Relaxed structures: Ca3Mg2Al

The outermost plane of Ca on both faces of a (110) film of Ca3Mg2Al was replaced by Sr, Ba or La. The film has 24 atoms in its cell. They relaxed, at the in-plane lattice that an earlier step gave it.

A (110) film of Ca3Mg2Al, about 11 Å thick, relaxed in PBEsol (VASP):
24
Lattice="11.5825 0 0 0 5.4016 0 0 0 21.0906" pbc="T T F"
Ca 0 2.701 6.289
Ca 4.008 2.701 6.359
Ca 7.575 2.701 6.359
Mg 2.052 0 6.738
Mg 9.53 0 6.738
Al 5.791 0 6.752
Mg 1.984 2.701 8.968
Al 5.791 2.701 8.965
Mg 9.598 2.701 8.968
Ca 0 0 9.286
Ca 4.011 0 9.342
Ca 7.571 0 9.342
Ca 4.011 2.701 11.748
Ca 7.571 2.701 11.748
Ca 0 2.701 11.804
Mg 1.984 0 12.122
Al 5.791 0 12.126
Mg 9.598 0 12.122
Al 5.791 2.701 14.339
Mg 2.052 2.701 14.353
Mg 9.53 2.701 14.353
Ca 4.008 0 14.731
Ca 7.575 0 14.731
Ca 0 0 14.801

A (110) film of Ca3Mg2Al, about 11 Å thick, with Sr for the outermost Ca, relaxed in PBEsol (VASP):
24
Lattice="11.5825 0 0 0 5.4016 0 0 0 21.4852" pbc="T T F"
Sr 0 2.701 6.094
Sr 3.971 2.701 6.169
Sr 7.611 2.701 6.169
Mg 2.056 0 7.005
Al 5.791 0 7.019
Mg 9.527 0 7.005
Mg 2.001 2.701 9.047
Al 5.791 2.701 8.989
Mg 9.582 2.701 9.047
Ca 0 0 9.543
Ca 4.022 0 9.605
Ca 7.561 0 9.605
Ca 0 2.701 11.942
Ca 4.022 2.701 11.88
Ca 7.561 2.701 11.88
Mg 2.001 0 12.438
Mg 9.582 0 12.438
Al 5.791 0 12.496
Mg 2.056 2.701 14.481
Al 5.791 2.701 14.466
Mg 9.527 2.701 14.481
Sr 3.971 0 15.317
Sr 7.611 0 15.317
Sr 0 0 15.392

A (110) film of Ca3Mg2Al, about 11 Å thick, with Ba for the outermost Ca, relaxed in PBEsol (VASP):
24
Lattice="11.5825 0 0 0 5.4016 0 0 0 21.4852" pbc="T T F"
Ba 3.99 2.701 5.904
Ba 7.593 2.701 5.904
Ba 0 2.701 5.971
Mg 2.151 0 7.046
Mg 9.431 0 7.046
Al 5.791 0 7.052
Al 5.791 2.701 8.888
Mg 2.064 2.701 8.996
Mg 9.519 2.701 8.996
Ca 0 0 9.54
Ca 4.051 0 9.651
Ca 7.531 0 9.651
Ca 4.051 2.701 11.835
Ca 7.531 2.701 11.835
Ca 0 2.701 11.945
Mg 2.064 0 12.489
Mg 9.519 0 12.489
Al 5.791 0 12.597
Mg 2.151 2.701 14.439
Al 5.791 2.701 14.433
Mg 9.431 2.701 14.439
Ba 0 0 15.514
Ba 3.99 0 15.581
Ba 7.593 0 15.581

A (110) film of Ca3Mg2Al, about 11 Å thick, with La for the outermost Ca, relaxed in PBEsol (VASP):
24
Lattice="11.5825 0 0 0 5.4016 0 0 0 21.4852" pbc="T T F"
La 0 2.701 6.632
La 4.153 2.701 6.601
La 7.43 2.701 6.601
Al 5.791 0 6.832
Mg 2.071 0 6.896
Mg 9.512 0 6.896
Mg 2.053 2.701 9.198
Mg 9.529 2.701 9.198
Al 5.791 2.701 9.322
Ca 0 0 9.469
Ca 4.04 0 9.509
Ca 7.543 0 9.509
Ca 0 2.701 12.016
Ca 4.04 2.701 11.976
Ca 7.543 2.701 11.976
Al 5.791 0 12.163
Mg 2.053 0 12.287
Mg 9.529 0 12.287
Mg 2.071 2.701 14.59
Mg 9.512 2.701 14.59
Al 5.791 2.701 14.654
La 0 0 14.853
La 4.153 0 14.884
La 7.43 0 14.884
